Relaxed structures: Ba2FeNbO6

In Ba2FeNbO6, the spins of the Fe atoms were started parallel, alternating in sign from one plane of Fe to the next, or absent. The atoms, the lattice and the sizes of the moments relaxed in each state.

Ba2FeNbO6 (P4/mmm), spins ferromagnetic, relaxed in PBE (VASP):
{"group": "P4/mmm", "cell": {"a": 4.03, "c": 8.418}, "sites": [["Ba", "2g", 0, 0, 0.2293], ["Fe", "1c", 0.5, 0.5, 0], ["Nb", "1d", 0.5, 0.5, 0.5], ["O", "2e", 0, 0.5, 0.5], ["O", "2f", 0, 0.5, 0], ["O", "2h", 0.5, 0.5, 0.2657]]}

Ba2FeNbO6 (P4/mmm), spins ferromagnetic, relaxed in PBEsol (Quantum ESPRESSO):
{"group": "P4/mmm", "cell": {"a": 3.994, "c": 8.241}, "sites": [["Ba", "2g", 0, 0, 0.2297], ["Fe", "1c", 0.5, 0.5, 0], ["Nb", "1d", 0.5, 0.5, 0.5], ["O", "2e", 0, 0.5, 0.5], ["O", "2f", 0, 0.5, 0], ["O", "2h", 0.5, 0.5, 0.2619]]}

Ba2FeNbO6 (P4/mmm), spins alternating (001) planes, relaxed in PBE (VASP):
{"group": "P4/mmm", "cell": {"a": 4.029, "c": 8.434}, "sites": [["Ba", "2g", 0, 0, 0.2293], ["Fe", "1c", 0.5, 0.5, 0], ["Nb", "1d", 0.5, 0.5, 0.5], ["O", "2e", 0, 0.5, 0.5], ["O", "2f", 0, 0.5, 0], ["O", "2h", 0.5, 0.5, 0.2661]]}

Ba2FeNbO6 (started in P4/mmm), spins alternating (100) planes, relaxed in PBE (VASP):
{"group": "Pmmm", "cell": {"a": 4.03, "b": 4.038, "c": 8.395}, "sites": [["Ba", "2q", 0, 0, 0.2292], ["Fe", "1f", 0.5, 0.5, 0], ["Nb", "1h", 0.5, 0.5, 0.5], ["O", "1b", 0.5, 0, 0], ["O", "1d", 0.5, 0, 0.5], ["O", "1e", 0, 0.5, 0], ["O", "1g", 0, 0.5, 0.5], ["O", "2t", 0.5, 0.5, 0.2651]]}

Ba2FeNbO6 (P4/mmm), spins alternating (110) planes, relaxed in PBE (VASP):
{"group": "P4/mmm", "cell": {"a": 4.055, "c": 8.337}, "sites": [["Ba", "2g", 0, 0, 0.2281], ["Fe", "1c", 0.5, 0.5, 0], ["Nb", "1d", 0.5, 0.5, 0.5], ["O", "2e", 0, 0.5, 0.5], ["O", "2f", 0, 0.5, 0], ["O", "2h", 0.5, 0.5, 0.264]]}

Ba2FeNbO6 (P4/mmm), no spin, relaxed in PBE (VASP):
{"group": "P4/mmm", "cell": {"a": 4.042, "c": 7.977}, "sites": [["Ba", "2g", 0, 0, 0.2257], ["Fe", "1c", 0.5, 0.5, 0], ["Nb", "1d", 0.5, 0.5, 0.5], ["O", "2e", 0, 0.5, 0.5], ["O", "2f", 0, 0.5, 0], ["O", "2h", 0.5, 0.5, 0.2521]]}

Ba2FeNbO6 (P4/mmm), no spin, relaxed in PBEsol (Quantum ESPRESSO):
{"group": "P4/mmm", "cell": {"a": 4.001, "c": 7.858}, "sites": [["Ba", "2g", 0, 0, 0.2274], ["Fe", "1c", 0.5, 0.5, 0], ["Nb", "1d", 0.5, 0.5, 0.5], ["O", "2e", 0, 0.5, 0.5], ["O", "2f", 0, 0.5, 0], ["O", "2h", 0.5, 0.5, 0.2494]]}
